Relaxed structures: ThSe3

In ThSe3, a fraction x of the Se atoms was replaced by S. Every composition used one cell of 8 atoms with 6 of these sites, and the atoms and the lattice relaxed.

ThSe3 (P21/m), relaxed in r2SCAN+D3(BJ) (our DFT code):
{"group": "P2_1/m", "cell": {"a": 5.751, "b": 4.239, "c": 9.628, "beta": 97.25}, "sites": [["Se", "2e", 0.1251, 0.25, 0.8432], ["Se", "2e", 0.2362, 0.25, 0.4389], ["Se", "2e", 0.4659, 0.75, 0.167], ["Th", "2e", 0.2835, 0.75, 0.6586]]}

ThSe3 (P21/m), relaxed in rVV10 (our DFT code):
{"group": "P2_1/m", "cell": {"a": 5.808, "b": 4.279, "c": 9.645, "beta": 96.72}, "sites": [["Se", "2e", 0.1218, 0.25, 0.8497], ["Se", "2e", 0.2364, 0.25, 0.4377], ["Se", "2e", 0.4642, 0.75, 0.1663], ["Th", "2e", 0.2811, 0.75, 0.6607]]}

ThSe3 (P21/m), relaxed in LDA (VASP):
{"group": "P2_1/m", "cell": {"a": 5.649, "b": 4.193, "c": 9.361, "beta": 97.0}, "sites": [["Se", "2e", 0.1207, 0.25, 0.847], ["Se", "2e", 0.2358, 0.25, 0.4354], ["Se", "2e", 0.4612, 0.75, 0.1668], ["Th", "2e", 0.2823, 0.75, 0.6596]]}

ThSe2S (Pm), relaxed in rVV10 (our DFT code):
{"group": "Pm", "cell": {"a": 5.665, "b": 4.242, "c": 9.582, "beta": 96.2}, "sites": [["S", "1b", 0.755, 0.5, 0.5531], ["S", "1b", 0.8831, 0.5, 0.1753], ["Se", "1a", 0.1198, 0, 0.8559], ["Se", "1a", 0.2332, 0, 0.4369], ["Se", "1a", 0.5408, 0, 0.8267], ["Se", "1b", 0.4775, 0.5, 0.1522], ["Th", "1a", 0.7177, 0, 0.3418], ["Th", "1b", 0.273, 0.5, 0.658]]}

Th2Se3S3 (Pm), relaxed in rVV10 (our DFT code):
{"group": "Pm", "cell": {"a": 5.633, "b": 4.234, "c": 9.471, "beta": 96.02}, "sites": [["S", "1a", 0.1075, 0, 0.8268], ["S", "1b", 0.4873, 0.5, 0.1797], ["S", "1b", 0.7636, 0.5, 0.5561], ["Se", "1a", 0.2415, 0, 0.4381], ["Se", "1a", 0.5163, 0, 0.8547], ["Se", "1b", 0.8812, 0.5, 0.1411], ["Th", "1a", 0.7235, 0, 0.341], ["Th", "1b", 0.279, 0.5, 0.6625]]}

Th2Se3S3 (Pm), relaxed in LDA (VASP):
{"group": "Pm", "cell": {"a": 5.488, "b": 4.156, "c": 9.209, "beta": 96.4}, "sites": [["S", "1a", 0.1049, 0, 0.8223], ["S", "1b", 0.4833, 0.5, 0.1815], ["S", "1b", 0.7661, 0.5, 0.5576], ["Se", "1a", 0.2428, 0, 0.4365], ["Se", "1a", 0.5171, 0, 0.8565], ["Se", "1b", 0.8793, 0.5, 0.1423], ["Th", "1a", 0.724, 0, 0.3417], ["Th", "1b", 0.2825, 0.5, 0.6614]]}

Th2SeS5 (Pm), relaxed in rVV10 (our DFT code):
{"group": "Pm", "cell": {"a": 5.483, "b": 4.207, "c": 9.395, "beta": 97.69}, "sites": [["S", "1a", 0.1181, 0, 0.8249], ["S", "1a", 0.2406, 0, 0.4427], ["S", "1b", 0.4748, 0.5, 0.1692], ["S", "1b", 0.7645, 0.5, 0.5532], ["S", "1b", 0.8596, 0.5, 0.1588], ["Se", "1a", 0.5392, 0, 0.8551], ["Th", "1a", 0.7164, 0, 0.3393], ["Th", "1b", 0.2868, 0.5, 0.6568]]}

ThS3 (P21/m), relaxed in rVV10 (our DFT code):
{"group": "P2_1/m", "cell": {"a": 5.501, "b": 4.196, "c": 9.085, "beta": 96.74}, "sites": [["S", "2e", 0.1353, 0.25, 0.8498], ["S", "2e", 0.2374, 0.25, 0.4415], ["S", "2e", 0.4808, 0.75, 0.1614], ["Th", "2e", 0.2821, 0.75, 0.663]]}

ThS3 (P21/m), relaxed in LDA (VASP):
{"group": "P2_1/m", "cell": {"a": 5.381, "b": 4.128, "c": 8.79, "beta": 97.2}, "sites": [["S", "2e", 0.1358, 0.25, 0.848], ["S", "2e", 0.2367, 0.25, 0.4393], ["S", "2e", 0.4785, 0.75, 0.1603], ["Th", "2e", 0.2836, 0.75, 0.6622]]}
